Relaxed structures: Sc2In3Al2N7

The amount of O in Sc2In3Al2N7 was varied, by putting it in place of one N atom (site 2 of 7) in cells of 42 and 14 atoms. In each cell the atoms and the lattice relaxed.

Sc2In3Al2N7 (R3m), relaxed in PBEsol (Quantum ESPRESSO):
{"group": "R3m", "cell": {"a": 3.144, "c": 53.664}, "sites": [["Al", "3a", 0, 0, 0.144], ["Al", "3a", 0, 0, 0.2851], ["In", "3a", 0, 0, 0.4303], ["In", "3a", 0, 0, 0.5714], ["In", "3a", 0, 0, 0.9987], ["N", "3a", 0, 0, 0.0713], ["N", "3a", 0, 0, 0.2124], ["N", "3a", 0, 0, 0.3579], ["N", "3a", 0, 0, 0.4983], ["N", "3a", 0, 0, 0.639], ["N", "3a", 0, 0, 0.7902], ["N", "3a", 0, 0, 0.9313], ["Sc", "3a", 0, 0, 0.7145], ["Sc", "3a", 0, 0, 0.8556]]}

O substituting for N (site 2 of 7) in Sc2In3Al2N7 (R3m), 4.76% O, relaxed in r2SCAN (VASP):
42
Lattice="-0.001 -5.4601 0.0004 -4.7271 2.7292 -0.0008 1.5735 -0.9085 -18.0811" pbc="T T T"
N -3.153 -1.819 -16.792
N -0.004 -1.818 -16.792
N -1.578 0.91 -16.792
Sc -1.578 -2.728 -15.47
Sc -3.153 0 -15.47
Sc -0.003 0 -15.47
N -0.002 -3.639 -14.197
N -1.577 -0.91 -14.196
N -3.153 1.82 -14.198
In -3.154 -1.82 -12.811
In -0.001 -1.819 -12.811
In -1.577 0.911 -12.811
N -1.578 -2.73 -11.372
N -3.153 0 -11.37
N -0.001 0.001 -11.372
Al -0.002 -3.639 -10.28
Al -1.577 -0.91 -10.28
Al -3.153 1.82 -10.281
N -0.005 -1.817 -9.151
N -1.577 -4.547 -9.149
N -3.155 -1.822 -9.15
Sc -1.577 -2.729 -7.859
Sc -3.153 0 -7.853
Sc -0.001 0 -7.859
N 0.013 -3.632 -6.514
N -1.591 -0.902 -6.512
N -3.152 1.803 -6.514
In -1.549 -4.534 -5.204
In -3.152 -1.852 -5.204
In -0.027 -1.804 -5.204
N 0.001 -5.46 -3.728
N -1.575 -2.732 -3.728
O -3.147 -0.003 -3.701
Al -0.058 -3.672 -2.569
Al -3.153 -3.575 -2.569
Al -1.522 -0.941 -2.571
N -3.154 -1.804 -1.551
N 0.013 -1.828 -1.552
N -1.591 0.903 -1.551
In -3.153 0 -0.063
In -1.577 -2.73 -0.036
In -0.001 0 -0.036

O substituting for N (site 2 of 7) in Sc2In3Al2N7 (R3m), 4.76% O, relaxed in PBEsol (Quantum ESPRESSO):
42
Lattice="-0.0017 -5.4416 0.0005 -4.7101 2.7194 -0.001 1.5672 -0.9048 -17.9789" pbc="T T T"
N -3.143 -1.813 -16.68
N -0.004 -1.812 -16.68
N -1.573 0.907 -16.68
Sc -1.574 -2.718 -15.381
Sc -3.143 0 -15.381
Sc -0.004 0.001 -15.381
N -0.003 -3.627 -14.129
N -1.572 -0.907 -14.127
N -3.142 1.814 -14.13
In -3.143 -1.814 -12.747
In -0.002 -1.813 -12.746
In -1.572 0.908 -12.747
N -0.003 -5.44 -11.312
N -1.573 -2.721 -11.312
N -3.143 0 -11.31
Al -0.003 -3.627 -10.219
Al -1.571 -0.907 -10.219
Al -3.141 1.814 -10.22
N -1.573 -4.532 -9.085
N -3.145 -1.815 -9.085
N -0.006 -1.811 -9.087
Sc -1.572 -2.72 -7.813
Sc -3.142 0 -7.81
Sc -0.001 0 -7.813
N 0.011 -3.619 -6.494
N -1.585 -0.899 -6.491
N -3.142 1.798 -6.495
In -1.545 -4.519 -5.183
In -3.142 -1.846 -5.184
In -0.028 -1.798 -5.183
N 0.003 -5.442 -3.719
N -1.569 -2.725 -3.719
O -3.129 -0.008 -3.673
Al -0.051 -3.655 -2.554
Al -3.143 -3.572 -2.555
Al -1.527 -0.932 -2.557
N -3.143 -1.799 -1.531
N 0.011 -1.821 -1.534
N -1.585 0.9 -1.531
In -1.572 -2.721 -0.028
In -3.142 0 -0.05
In -0.001 0 -0.028

O substituting for N (site 2 of 7) in Sc2In3Al2N7 (R3m), 14.3% O, relaxed in r2SCAN (VASP) (doubtful: the result may have an error that comes from the set-up or the analysis):
14
Lattice="-3.1397 0 0 1.5698 -2.719 0 1.5698 0.9063 18.7372" pbc="T T T"
In 0 0 0.065
N -1.57 -0.906 1.484
Sc 0 -1.813 2.734
N 0 0 4.039
In -1.57 -0.906 5.402
N 0 -1.813 6.864
Al 0 0 7.934
N -1.57 -0.906 9.083
Sc 0 -1.813 10.369
N 0 0 11.669
In 1.57 -0.906 13.085
O 0 -1.813 15.39
Al 0 0 16.27
N 1.57 -0.906 17.404

O substituting for N (site 2 of 7) in Sc2In3Al2N7 (R3m), 14.3% O, relaxed in PBEsol (Quantum ESPRESSO) (doubtful: the result may have an error that comes from the set-up or the analysis):
14
Lattice="-3.1307 0 0 1.5653 -2.7113 0 1.5653 0.9038 18.5716" pbc="T T T"
In 0 0 0.067
N -1.565 -0.904 1.474
Sc 0 -1.808 2.71
N 0 0 3.988
In -1.565 -0.904 5.353
N 0 -1.808 6.801
Al 0 0 7.881
N -1.565 -0.904 9.024
Sc 0 -1.808 10.296
N 0 0 11.571
In 1.565 -0.904 12.984
O 0 -1.808 15.216
Al 0 0 16.112
N 1.565 -0.904 17.239
